Relaxed structures: Mg2AgGaS4

In Mg2AgGaS4, every Ag atom was replaced by Li, K or Au. Each began in the structure of Mg2AgGaS4, and the atoms and the lattice relaxed within its symmetry.

Mg2AgGaS4 (I-42m), relaxed in r2SCAN+rVV10+SOC (our DFT code):
{"group": "I-42m", "cell": {"a": 5.718, "c": 10.697}, "sites": [["Ag", "2a", 0, 0, 0], ["Ga", "2b", 0, 0, 0.5], ["Mg", "4d", 0, 0.5, 0.25], ["S", "8i", 0.2292, 0.2292, 0.6236]]}

Mg2AgGaS4 (I-42m), relaxed in PBE0 (VASP):
{"group": "I-42m", "cell": {"a": 5.737, "c": 10.762}, "sites": [["Ag", "2a", 0, 0, 0], ["Ga", "2b", 0, 0, 0.5], ["Mg", "4d", 0, 0.5, 0.25], ["S", "8i", 0.2281, 0.2281, 0.6241]]}

Mg2LiGaS4 (I-42m), relaxed in r2SCAN+rVV10+SOC (our DFT code):
{"group": "I-42m", "cell": {"a": 5.627, "c": 10.729}, "sites": [["Ga", "2b", 0, 0, 0.5], ["Li", "2a", 0, 0, 0], ["Mg", "4d", 0, 0.5, 0.25], ["S", "8i", 0.2374, 0.2374, 0.6193]]}

Mg2LiGaS4 (I-42m), relaxed in PBE0 (VASP):
{"group": "I-42m", "cell": {"a": 5.638, "c": 10.765}, "sites": [["Ga", "2b", 0, 0, 0.5], ["Li", "2a", 0, 0, 0], ["Mg", "4d", 0, 0.5, 0.25], ["S", "8i", 0.2368, 0.2368, 0.6196]]}

Mg2LiGaS4 (I-42m), relaxed in HSE06 (VASP):
{"group": "I-42m", "cell": {"a": 5.639, "c": 10.774}, "sites": [["Ga", "2b", 0, 0, 0.5], ["Li", "2a", 0, 0, 0], ["Mg", "4d", 0, 0.5, 0.25], ["S", "8i", 0.2368, 0.2368, 0.6196]]}

Mg2LiGaS4 (I-42m), relaxed in LDA (SIESTA):
{"group": "I-42m", "cell": {"a": 5.599, "c": 10.684}, "sites": [["Ga", "2b", 0, 0, 0.5], ["Li", "2a", 0, 0, 0], ["Mg", "4d", 0, 0.5, 0.25], ["S", "8i", 0.2404, 0.2404, 0.6182]]}

Mg2KGaS4 (I-42m), relaxed in PBEsol (our DFT code):
{"group": "I-42m", "cell": {"a": 6.481, "c": 8.663}, "sites": [["Ga", "2b", 0, 0, 0.5], ["K", "2a", 0, 0, 0], ["Mg", "4d", 0, 0.5, 0.25], ["S", "8i", 0.2039, 0.2039, 0.6481]]}

Mg2KGaS4 (I-42m), relaxed in r2SCAN+rVV10+SOC (our DFT code):
{"group": "I-42m", "cell": {"a": 6.495, "c": 8.621}, "sites": [["Ga", "2b", 0, 0, 0.5], ["K", "2a", 0, 0, 0], ["Mg", "4d", 0, 0.5, 0.25], ["S", "8i", 0.2032, 0.2032, 0.6486]]}

Mg2KGaS4 (I-42m), relaxed in PBE0 (VASP):
{"group": "I-42m", "cell": {"a": 6.43, "c": 9.06}, "sites": [["Ga", "2b", 0, 0, 0.5], ["K", "2a", 0, 0, 0], ["Mg", "4d", 0, 0.5, 0.25], ["S", "8i", 0.2028, 0.2028, 0.646]]}

Mg2KGaS4 (I-42m), relaxed in HSE06 (VASP):
{"group": "I-42m", "cell": {"a": 6.426, "c": 9.089}, "sites": [["Ga", "2b", 0, 0, 0.5], ["K", "2a", 0, 0, 0], ["Mg", "4d", 0, 0.5, 0.25], ["S", "8i", 0.2029, 0.2029, 0.6459]]}

Mg2KGaS4 (I-42m), relaxed in LDA (SIESTA):
{"group": "I-42m", "cell": {"a": 6.508, "c": 8.281}, "sites": [["Ga", "2b", 0, 0, 0.5], ["K", "2a", 0, 0, 0], ["Mg", "4d", 0, 0.5, 0.25], ["S", "8i", 0.2055, 0.2055, 0.6503]]}

Mg2AuGaS4 (I-42m), unstable to distortion according to a learned potential, relaxed in PBEsol (our DFT code):
{"group": "I-42m", "cell": {"a": 5.647, "c": 10.818}, "sites": [["Au", "2a", 0, 0, 0], ["Ga", "2b", 0, 0, 0.5], ["Mg", "4d", 0, 0.5, 0.25], ["S", "8i", 0.2339, 0.2339, 0.6213]]}

Mg2AuGaS4 (I-42m), unstable to distortion according to a learned potential, relaxed in LDA (GPAW):
{"group": "I-42m", "cell": {"a": 5.605, "c": 10.747}, "sites": [["Au", "2a", 0, 0, 0], ["Ga", "2b", 0, 0, 0.5], ["Mg", "4d", 0, 0.5, 0.25], ["S", "8i", 0.2349, 0.2349, 0.6225]]}

Mg2AuGaS4 (I-42m), unstable to distortion according to a learned potential, relaxed in r2SCAN+rVV10+SOC (our DFT code):
{"group": "I-42m", "cell": {"a": 5.657, "c": 10.782}, "sites": [["Au", "2a", 0, 0, 0], ["Ga", "2b", 0, 0, 0.5], ["Mg", "4d", 0, 0.5, 0.25], ["S", "8i", 0.232, 0.232, 0.6222]]}

Mg2AuGaS4 (I-42m), unstable to distortion according to a learned potential, relaxed in PBE0 (VASP):
{"group": "I-42m", "cell": {"a": 5.684, "c": 10.83}, "sites": [["Au", "2a", 0, 0, 0], ["Ga", "2b", 0, 0, 0.5], ["Mg", "4d", 0, 0.5, 0.25], ["S", "8i", 0.2308, 0.2308, 0.6227]]}

Mg2AuGaS4 (I-42m), unstable to distortion according to a learned potential, relaxed in HSE06 (VASP):
{"group": "I-42m", "cell": {"a": 5.684, "c": 10.84}, "sites": [["Au", "2a", 0, 0, 0], ["Ga", "2b", 0, 0, 0.5], ["Mg", "4d", 0, 0.5, 0.25], ["S", "8i", 0.231, 0.231, 0.6227]]}

Mg2KGaS4 (I-42m), held on the lattice of Mg2AgGaS4, relaxed in r2SCAN (our DFT code):
{"group": "I-42m", "cell": {"a": 5.738, "c": 10.744}, "sites": [["Ga", "2b", 0, 0, 0.5], ["K", "2a", 0, 0, 0], ["Mg", "4d", 0, 0.5, 0.25], ["S", "8i", 0.2076, 0.2076, 0.6369]]}

Mg2KGaS4 (I-42m), held on the lattice of Mg2AgGaS4, relaxed in PBEsol (our DFT code):
{"group": "I-42m", "cell": {"a": 5.682, "c": 10.775}, "sites": [["Ga", "2b", 0, 0, 0.5], ["K", "2a", 0, 0, 0], ["Mg", "4d", 0, 0.5, 0.25], ["S", "8i", 0.2088, 0.2088, 0.6364]]}

Mg2KGaS4 (I-42m), held on the lattice of Mg2AgGaS4, relaxed in r2SCAN+rVV10+SOC (our DFT code):
{"group": "I-42m", "cell": {"a": 5.718, "c": 10.697}, "sites": [["Ga", "2b", 0, 0, 0.5], ["K", "2a", 0, 0, 0], ["Mg", "4d", 0, 0.5, 0.25], ["S", "8i", 0.2079, 0.2079, 0.637]]}

Mg2KGaS4 (I-42m), held on the lattice of Mg2AgGaS4, relaxed in PBE0 (VASP):
{"group": "I-42m", "cell": {"a": 5.738, "c": 10.762}, "sites": [["Ga", "2b", 0, 0, 0.5], ["K", "2a", 0, 0, 0], ["Mg", "4d", 0, 0.5, 0.25], ["S", "8i", 0.2074, 0.2074, 0.637]]}

Mg2KGaS4 (I-42m), held on the lattice of Mg2AgGaS4, relaxed in HSE06 (VASP):
{"group": "I-42m", "cell": {"a": 5.739, "c": 10.774}, "sites": [["Ga", "2b", 0, 0, 0.5], ["K", "2a", 0, 0, 0], ["Mg", "4d", 0, 0.5, 0.25], ["S", "8i", 0.2074, 0.2074, 0.637]]}

Mg2KGaS4 (I-42m), held on the lattice of Mg2AgGaS4, relaxed in LDA (SIESTA):
{"group": "I-42m", "cell": {"a": 5.668, "c": 10.686}, "sites": [["Ga", "2b", 0, 0, 0.5], ["K", "2a", 0, 0, 0], ["Mg", "4d", 0, 0.5, 0.25], ["S", "8i", 0.2106, 0.2106, 0.6361]]}
